Relaxed structures: TiO2

Biaxial strain was applied to TiO2 in the (001) plane. Positive strain is tensile. The atoms and the rest of the lattice relaxed, so that the only stress is the imposed one.

TiO2 (Pbcn), -0.5% biaxial strain in the (001) plane, relaxed in PBEsol (VASP):
{"group": "Pbcn", "cell": {"a": 4.515, "b": 5.473, "c": 4.908}, "sites": [["O", "8d", 0.2285, 0.1181, 0.419], ["Ti", "4c", 0, 0.1731, 0.75]]}

TiO2 (Pbcn), -1% biaxial strain in the (001) plane, relaxed in PBEsol (VASP):
{"group": "Pbcn", "cell": {"a": 4.492, "b": 5.445, "c": 4.93}, "sites": [["O", "8d", 0.2287, 0.1182, 0.4194], ["Ti", "4c", 0, 0.1718, 0.75]]}

TiO2 (Pbcn), -1.5% biaxial strain in the (001) plane, relaxed in PBEsol (VASP):
{"group": "Pbcn", "cell": {"a": 4.47, "b": 5.418, "c": 4.951}, "sites": [["O", "8d", 0.229, 0.1182, 0.4199], ["Ti", "4c", 0, 0.1706, 0.75]]}

TiO2 (Pbcn), -1.5% biaxial strain in the (001) plane, other dimensions held, relaxed in PBEsol (VASP):
{"group": "Pbcn", "cell": {"a": 4.47, "b": 5.418, "c": 4.889}, "sites": [["O", "8d", 0.2299, 0.1161, 0.42], ["Ti", "4c", 0, 0.1726, 0.75]]}
